Relaxed structures: W3MoCu2Al10

One point defect at a time was put into W3MoCu2Al10: W vacancy (next to 8 Al and 4 Cu); C interstitial. The perfect cell has 32 atoms. Its lattice was held, and the atoms relaxed.

W3MoCu2Al10 (P4/mmm), relaxed in r2SCAN+D3(BJ)-ATM+SOC:
{"group": "P4/mmm", "cell": {"a": 5.297, "c": 8.172}, "sites": [["Al", "2f", 0, 0.5, 0], ["Al", "8r", 0.2499, 0.2499, 0.2612], ["Cu", "1b", 0, 0, 0.5], ["Cu", "1d", 0.5, 0.5, 0.5], ["Mo", "1c", 0.5, 0.5, 0], ["W", "1a", 0, 0, 0], ["W", "2e", 0, 0.5, 0.5]]}

A neutral W vacancy (next to 8 Al and 4 Cu) in W3MoCu2Al10 (P4/mmm), 32-atom cell, relaxed in r2SCAN:
{"group": "Fmmm", "cell": {"a": 10.627, "b": 10.627, "c": 16.41}, "sites": [["Al", "8f", 0.25, 0.25, 0.25], ["Al", "8i", 0, 0, 0.2418], ["Al", "32p", 0.1251, 0.1248, 0.3812], ["Al", "32p", 0.1258, 0.1259, 0.118], ["Cu", "8g", 0.2401, 0, 0], ["Cu", "8h", 0, 0.2403, 0], ["Mo", "8c", 0, 0.25, 0.25], ["W", "4b", 0, 0, 0.5], ["W", "8d", 0.25, 0, 0.25], ["W", "8e", 0.25, 0.25, 0]]}

A neutral W vacancy (next to 8 Al and 4 Cu) in W3MoCu2Al10 (P4/mmm), 32-atom cell, relaxed in PBEsol:
{"group": "Fmmm", "cell": {"a": 10.601, "b": 10.601, "c": 16.412}, "sites": [["Al", "8f", 0.25, 0.25, 0.25], ["Al", "8i", 0, 0, 0.2424], ["Al", "32p", 0.125, 0.1248, 0.3812], ["Al", "32p", 0.1257, 0.1258, 0.1178], ["Cu", "8g", 0.2401, 0, 0], ["Cu", "8h", 0, 0.2402, 0], ["Mo", "8c", 0, 0.25, 0.25], ["W", "4b", 0, 0, 0.5], ["W", "8d", 0.25, 0, 0.25], ["W", "8e", 0.25, 0.25, 0]]}

A neutral C interstitial in W3MoCu2Al10 (P4/mmm), 32-atom cell, relaxed in r2SCAN:
{"group": "Imm2", "cell": {"a": 7.515, "b": 16.41, "c": 7.515}, "sites": [["Al", "4d", 0, 0.1201, 0.2575], ["Al", "4d", 0, 0.1236, 0.7577], ["Al", "4d", 0, 0.3733, 0.258], ["Al", "4d", 0, 0.3803, 0.7578], ["Al", "8e", 0.2434, 0.2513, 0.7575], ["Al", "8e", 0.2453, 0.1208, 0.009], ["Al", "8e", 0.2455, 0.1209, 0.5061], ["C", "2b", 0, 0.5, 0.2577], ["Cu", "2a", 0, 0, 0.0122], ["Cu", "2a", 0, 0, 0.5034], ["Cu", "2b", 0, 0.5, 0.5252], ["Cu", "2b", 0, 0.5, 0.9903], ["Mo", "4d", 0, 0.2517, 0.499], ["W", "4c", 0.2402, 0, 0.7576], ["W", "4c", 0.2468, 0, 0.2579], ["W", "4d", 0, 0.2515, 0.015]]}

A neutral C interstitial in W3MoCu2Al10 (P4/mmm), 32-atom cell, relaxed in PBEsol:
{"group": "Imm2", "cell": {"a": 7.496, "b": 16.412, "c": 7.496}, "sites": [["Al", "4d", 0, 0.1201, 0.2576], ["Al", "4d", 0, 0.1237, 0.7576], ["Al", "4d", 0, 0.3733, 0.2581], ["Al", "4d", 0, 0.3804, 0.7577], ["Al", "8e", 0.2422, 0.2515, 0.7575], ["Al", "8e", 0.2456, 0.1207, 0.0089], ["Al", "8e", 0.2458, 0.1208, 0.5062], ["C", "2b", 0, 0.5, 0.2577], ["Cu", "2a", 0, 0, 0.0126], ["Cu", "2a", 0, 0, 0.503], ["Cu", "2b", 0, 0.5, 0.524], ["Cu", "2b", 0, 0.5, 0.9915], ["Mo", "4d", 0, 0.2517, 0.4976], ["W", "4c", 0.2393, 0, 0.7576], ["W", "4c", 0.247, 0, 0.2579], ["W", "4d", 0, 0.2515, 0.0164]]}

A neutral C interstitial in W3MoCu2Al10 (P4/mmm), 32-atom cell, relaxed in r2SCAN+D3(BJ)-ATM+SOC:
{"group": "Imm2", "cell": {"a": 7.492, "b": 16.345, "c": 7.492}, "sites": [["Al", "4d", 0, 0.1202, 0.2575], ["Al", "4d", 0, 0.1238, 0.7577], ["Al", "4d", 0, 0.3733, 0.258], ["Al", "4d", 0, 0.3801, 0.7577], ["Al", "8e", 0.2433, 0.2514, 0.7575], ["Al", "8e", 0.2453, 0.1209, 0.009], ["Al", "8e", 0.2455, 0.121, 0.5061], ["C", "2b", 0, 0.5, 0.2577], ["Cu", "2a", 0, 0, 0.0122], ["Cu", "2a", 0, 0, 0.5033], ["Cu", "2b", 0, 0.5, 0.5251], ["Cu", "2b", 0, 0.5, 0.9904], ["Mo", "4d", 0, 0.2517, 0.4989], ["W", "4c", 0.2398, 0, 0.7576], ["W", "4c", 0.2469, 0, 0.2578], ["W", "4d", 0, 0.2515, 0.0151]]}
